Relaxed structures: AuSbS2

Hydrostatic pressure was applied to AuSbS2. The atoms and the lattice relaxed at each pressure.

AuSbS2 (C2/m), at 1 GPa, relaxed in PBE (VASP):
{"group": "C2/m", "cell": {"a": 6.978, "b": 3.857, "c": 7.223, "beta": 117.67}, "sites": [["Au", "2a", 0, 0, 0], ["S", "4i", 0.2059, 0.5, 0.2477], ["Sb", "2d", 0, 0.5, 0.5]]}

AuSbS2 (C2/m), at 2 GPa, relaxed in PBE (VASP):
{"group": "C2/m", "cell": {"a": 6.955, "b": 3.854, "c": 7.048, "beta": 116.71}, "sites": [["Au", "2a", 0, 0, 0], ["S", "4i", 0.2116, 0.5, 0.2456], ["Sb", "2d", 0, 0.5, 0.5]]}

AuSbS2 (C2/m), at 4 GPa, relaxed in PBE (VASP):
{"group": "C2/m", "cell": {"a": 6.951, "b": 3.857, "c": 6.687, "beta": 114.95}, "sites": [["Au", "2a", 0, 0, 0], ["S", "4i", 0.2226, 0.5, 0.2414], ["Sb", "2d", 0, 0.5, 0.5]]}
